ScRhZn2Cd2 (Imm2)

ScRhZn2Cd2 was modelled from ScRhZn4 (F-43m) by replacing 50% of the Zn by Cd in an ordered pattern.

HSE06: hybrid DFT (our DFT code), gave the structure
PET-OMAD-S: machine-learned potential, relaxed for itself
PBEsol: plane-wave DFT (our DFT code), relaxed for itself
AM05: plane-wave DFT (VASP), relaxed for itself

Computing times, on virtual CPUs of a shared AMD EPYC server
Method | k-points | One run
HSE06 (our DFT code) | 7×7×7 | 68 s on 4 CPUs
HSE06 (VASP) | 3×3×3 | not given
PBEsol (our DFT code) | 7×7×7 | 46 s on 1 CPU
r2SCAN (our DFT code) | 7×7×7 | 55 s on 1 CPU
AM05 (VASP) | 7×7×7 | not given
SCAN (GPAW) | 7×7×7 | not given
mBEEF (VASP) | 7×7×7 | not given
HSE12 (VASP) | 4×4×4 | not given
PET-OMAD-S | n/a | under 1 s on 1 CPU
One run is the wall time to compute the 6-atom cell from scratch, at fixed geometry with those k-points, plus any analysis of its bands, orbitals and charges, which differs between methods. Semilocal runs correct the energies, forces and stresses of HSE06 (VASP) for a coarse k-mesh, and a single run's time leaves them out.

A machine-learned potential finds that this structure, once disturbed, distorts and gains at least 48 meV per atom.

data_ScRhZn2Cd2
_symmetry_space_group_name_H-M 'Imm2'
_symmetry_Int_Tables_number 44
_cell_length_a 5.132
_cell_length_b 5.411
_cell_length_c 7.365
_cell_angle_alpha 90
_cell_angle_beta 90
_cell_angle_gamma 90
loop_
_atom_site_label
_atom_site_fract_x
_atom_site_fract_y
_atom_site_fract_z
Sc1 0 0 0.9999
Cd1 0 0.249 0.6246
Zn1 0.2512 0 0.3787
Rh1 0 0.5 0.2435

At 0 K, PBEsol finds a vibration that is very soft or unstable.

Method | Band gap (eV) | Formation energy (eV/atom) | Volume per atom (Å³)
HSE06 | 0.20 | −0.305 | 17.05
PET-OMAD-S | n/a | −0.248 | 16.44
PBEsol | 0.20 | −0.257 | 16.47
AM05 | 0.19 | −0.237 | 16.56